Relaxed structures: Zr5Pb3As

In Zr5Pb3As, one As atom in 4 was replaced by Zn, Sn or Sb. All runs used one cell of 36 atoms, in which the atoms and the lattice relaxed.

Zr5Pb3As (P63/mcm), relaxed in HSE06:
{"group": "P6_3/mcm", "cell": {"a": 8.72, "c": 6.008}, "sites": [["As", "2b", 0, 0, 0], ["Pb", "6g", 0, 0.3961, 0.75], ["Zr", "4d", "1/3", "2/3", 0], ["Zr", "6g", 0, 0.2567, 0.25]]}

Zn substituting for As in Zr5Pb3As (P63/mcm), 1 in 4, relaxed in r2SCAN:
{"group": "P-31m", "cell": {"a": 8.765, "c": 12.009}, "sites": [["As", "1b", 0, 0, 0.5], ["As", "2e", 0, 0, 0.2359], ["Pb", "6k", 0, 0.3899, 0.8755], ["Pb", "6k", 0, 0.3968, 0.3756], ["Zn", "1a", 0, 0, 0], ["Zr", "2c", "1/3", "2/3", 0], ["Zr", "2d", "1/3", "2/3", 0.5], ["Zr", "4h", "1/3", "2/3", 0.2498], ["Zr", "6k", 0, 0.2531, 0.6289], ["Zr", "6k", 0, 0.2642, 0.1216]]}

Zn substituting for As in Zr5Pb3As (P63/mcm), 1 in 4, relaxed in PBEsol:
{"group": "P-31m", "cell": {"a": 8.685, "c": 11.867}, "sites": [["As", "1b", 0, 0, 0.5], ["As", "2e", 0, 0, 0.2371], ["Pb", "6k", 0, 0.3889, 0.8756], ["Pb", "6k", 0, 0.3961, 0.3757], ["Zn", "1a", 0, 0, 0], ["Zr", "2c", "1/3", "2/3", 0], ["Zr", "2d", "1/3", "2/3", 0.5], ["Zr", "4h", "1/3", "2/3", 0.2498], ["Zr", "6k", 0, 0.254, 0.6285], ["Zr", "6k", 0, 0.265, 0.1228]]}

Zn substituting for As in Zr5Pb3As (P63/mcm), 1 in 4, relaxed in HSE06:
{"group": "P-31m", "cell": {"a": 8.732, "c": 11.952}, "sites": [["As", "1b", 0, 0, 0.5], ["As", "2e", 0, 0, 0.2363], ["Pb", "6k", 0, 0.3897, 0.8758], ["Pb", "6k", 0, 0.3972, 0.3756], ["Zn", "1a", 0, 0, 0], ["Zr", "2c", "1/3", "2/3", 0], ["Zr", "2d", "1/3", "2/3", 0.5], ["Zr", "4h", "1/3", "2/3", 0.2496], ["Zr", "6k", 0, 0.2532, 0.6287], ["Zr", "6k", 0, 0.2649, 0.1227]]}

Sn substituting for As in Zr5Pb3As (P63/mcm), 1 in 4, relaxed in r2SCAN:
{"group": "P-31m", "cell": {"a": 8.805, "c": 12.034}, "sites": [["As", "1b", 0, 0, 0.5], ["As", "2e", 0, 0, 0.2415], ["Pb", "6k", 0, 0.3889, 0.8761], ["Pb", "6k", 0, 0.397, 0.3764], ["Sn", "1a", 0, 0, 0], ["Zr", "2c", "1/3", "2/3", 0], ["Zr", "2d", "1/3", "2/3", 0.5], ["Zr", "4h", "1/3", "2/3", 0.25], ["Zr", "6k", 0, 0.2548, 0.6271], ["Zr", "6k", 0, 0.2714, 0.1293]]}

Sn substituting for As in Zr5Pb3As (P63/mcm), 1 in 4, relaxed in PBEsol:
{"group": "P-31m", "cell": {"a": 8.722, "c": 11.896}, "sites": [["As", "1b", 0, 0, 0.5], ["As", "2e", 0, 0, 0.2426], ["Pb", "6k", 0, 0.3879, 0.8763], ["Pb", "6k", 0, 0.3962, 0.3766], ["Sn", "1a", 0, 0, 0], ["Zr", "2c", "1/3", "2/3", 0], ["Zr", "2d", "1/3", "2/3", 0.5], ["Zr", "4h", "1/3", "2/3", 0.25], ["Zr", "6k", 0, 0.2556, 0.6269], ["Zr", "6k", 0, 0.2718, 0.1299]]}

Sn substituting for As in Zr5Pb3As (P63/mcm), 1 in 4, relaxed in HSE06:
{"group": "P-31m", "cell": {"a": 8.771, "c": 11.974}, "sites": [["As", "1b", 0, 0, 0.5], ["As", "2e", 0, 0, 0.2414], ["Pb", "6k", 0, 0.3891, 0.8761], ["Pb", "6k", 0, 0.3973, 0.3765], ["Sn", "1a", 0, 0, 0], ["Zr", "2c", "1/3", "2/3", 0], ["Zr", "2d", "1/3", "2/3", 0.5], ["Zr", "4h", "1/3", "2/3", 0.2501], ["Zr", "6k", 0, 0.2546, 0.6271], ["Zr", "6k", 0, 0.2713, 0.1294]]}

Sb substituting for As in Zr5Pb3As (P63/mcm), 1 in 4, relaxed in r2SCAN:
{"group": "P-31m", "cell": {"a": 8.791, "c": 12.087}, "sites": [["As", "1b", 0, 0, 0.5], ["As", "2e", 0, 0, 0.2484], ["Pb", "6k", 0, 0.3912, 0.8759], ["Pb", "6k", 0, 0.3967, 0.3763], ["Sb", "1a", 0, 0, 0], ["Zr", "2c", "1/3", "2/3", 0], ["Zr", "2d", "1/3", "2/3", 0.5], ["Zr", "4h", "1/3", "2/3", 0.25], ["Zr", "6k", 0, 0.2564, 0.6253], ["Zr", "6k", 0, 0.2679, 0.1318]]}

Sb substituting for As in Zr5Pb3As (P63/mcm), 1 in 4, relaxed in PBEsol:
{"group": "P-31m", "cell": {"a": 8.713, "c": 11.937}, "sites": [["As", "1b", 0, 0, 0.5], ["As", "2e", 0, 0, 0.2483], ["Pb", "6k", 0, 0.39, 0.876], ["Pb", "6k", 0, 0.3959, 0.3765], ["Sb", "1a", 0, 0, 0], ["Zr", "2c", "1/3", "2/3", 0], ["Zr", "2d", "1/3", "2/3", 0.5], ["Zr", "4h", "1/3", "2/3", 0.25], ["Zr", "6k", 0, 0.2572, 0.6254], ["Zr", "6k", 0, 0.2688, 0.1317]]}

Sb substituting for As in Zr5Pb3As (P63/mcm), 1 in 4, relaxed in HSE06:
{"group": "P-31m", "cell": {"a": 8.758, "c": 12.024}, "sites": [["As", "1b", 0, 0, 0.5], ["As", "2e", 0, 0, 0.2482], ["Pb", "6k", 0, 0.3915, 0.8759], ["Pb", "6k", 0, 0.397, 0.3764], ["Sb", "1a", 0, 0, 0], ["Zr", "2c", "1/3", "2/3", 0], ["Zr", "2d", "1/3", "2/3", 0.5], ["Zr", "4h", "1/3", "2/3", 0.25], ["Zr", "6k", 0, 0.2562, 0.6254], ["Zr", "6k", 0, 0.2677, 0.1317]]}
